Crystal record: As2P5I3 (Cm)

This crystal was derived from As2P5Cl3 (Cm; itself made from As2Se3 by substitution) by replacing Cl by I.

VASP relaxed the cell in PBE+D3(BJ), with PBE PAW potentials (P, As, I), a 370 eV cutoff, Gaussian smearing of 0.1 eV.

Computing times, on virtual CPUs of a shared server
Method | k-points | One run
PBE+D3(BJ) (VASP) | 10×10×4 | 4.9 min on 2 CPUs
r2SCAN+rVV10 (VASP) | 10×10×4 | 4.8 min on 12 CPUs
One run is the wall time to compute the 10-atom cell from scratch, at fixed geometry with those k-points, plus any analysis of its bands, orbitals and charges, which differs between methods.

A machine-learned potential finds that this structure, once disturbed, distorts and gains at least 56 meV per atom. The density of states is a broadened average over interpolated bands, and can be 20% or more from the value at the Fermi level itself. The formation energy's elemental references include the I2 molecule and orthorhombic P.

data_As2P5I3
_symmetry_space_group_name_H-M 'Cm'
_symmetry_Int_Tables_number 8
_cell_length_a 14.8
_cell_length_b 3.418
_cell_length_c 11.005
_cell_angle_alpha 90
_cell_angle_beta 111.11
_cell_angle_gamma 90
loop_
_atom_site_label
_atom_site_fract_x
_atom_site_fract_y
_atom_site_fract_z
P1 0.3123 0 0.594
P2 0.5875 0 0.5516
P3 0.8953 0 0.7175
P4 0.1771 0 0.647
P5 0.3817 0 0.0117
I1 0.1064 0 0.2603
I2 0.865 0 0.31
I3 0.6135 0 0.9332
As1 0.8057 0 0.8628
As2 0.2556 0 0.1119

Method | Formation energy (eV/atom) | Volume per atom (Å³) | Density of states at E_F (states/eV per atom)
PBE+D3(BJ) | 0.012 | 25.97 | 0.27

It has no band gap in PBE+D3(BJ), and the states at the Fermi level are mainly I p and P p. With 14×14×5 k-points in place of 10×10×4, PBE+D3(BJ) gives a density of states at E_F of 0.24 states/eV per atom.